Relaxed structures: Al2SiO5

One point defect at a time was put into Al2SiO5: Al vacancy (site 3 of 4); Si vacancy (site 2 of 2). The perfect cell has 32 atoms. Its lattice was held, and the atoms relaxed.

A neutral Al vacancy (site 3 of 4) in Al2SiO5 (P-1), 32-atom cell, spin-polarized, relaxed in PBE (VASP):
31
Lattice="5.6358 0.0009 0.0045 1.3902 7.0693 0.0003 0.0075 2.2288 7.6157" pbc="T T T"
O 0.756 2.135 0.502
O 3.424 2.149 0.454
Si 4.977 5.118 0.51
Al 4.881 0.951 0.637
O 1.994 6.631 1.092
O 4.971 6.66 1.171
O 4.942 4.02 1.758
O 2.085 4.14 2.101
Al 3.508 2.948 2.245
Al 0.692 2.783 2.287
O 4.8 1.56 2.406
Si 2.031 5.749 2.522
O 2.195 1.713 2.792
Al 4.86 7.227 2.993
O 6.278 6.085 3.304
O 3.385 6.078 3.383
O 0.631 3.187 4.142
O 3.628 3.213 4.188
Al 2.155 2.176 4.661
O 4.674 7.7 4.804
Si 4.967 3.527 5.089
O 2.42 7.819 5.169
Al 3.525 6.322 5.366
O 4.83 5.081 5.561
O 2.196 5.207 5.895
O 5.075 2.641 6.49
O 2.041 2.673 6.471
Al 2.173 8.283 6.938
Si 2.083 4.175 7.15
O 3.643 7.122 7.22
O 6.378 7.182 7.3

A neutral Si vacancy (site 2 of 2) in Al2SiO5 (P-1), 32-atom cell, spin-polarized, relaxed in PBE (VASP):
31
Lattice="5.6358 0.0009 0.0045 1.3902 7.0693 0.0003 0.0075 2.2288 7.6157" pbc="T T T"
O 3.425 2.225 0.409
O 0.769 2.166 0.508
Al 4.876 0.999 0.667
O 1.895 6.634 1.125
O 4.901 6.881 1.154
O 5.003 4.088 1.959
O 2.101 4.132 2.113
Al 0.725 2.787 2.319
Al 3.541 2.981 2.288
O 4.831 1.606 2.427
Si 2.043 5.736 2.497
O 2.238 1.702 2.844
Al 4.865 7.247 2.95
O 3.404 6.067 3.375
O 6.389 6.141 3.453
O 0.676 3.129 4.193
O 3.641 3.213 4.264
Al 2.229 2.061 4.716
O 4.847 7.581 4.811
Si 5.008 3.518 5.11
O 2.303 7.738 5.177
Al 3.523 6.261 5.29
Al 6.313 6.454 5.322
O 4.958 5.121 5.5
O 2.055 5.181 5.782
O 2.03 2.652 6.487
O 5.072 2.671 6.525
O 3.362 7.049 7
O 6.379 7.092 7.046
Al 2.1 8.366 7
Si 2.07 4.187 7.12
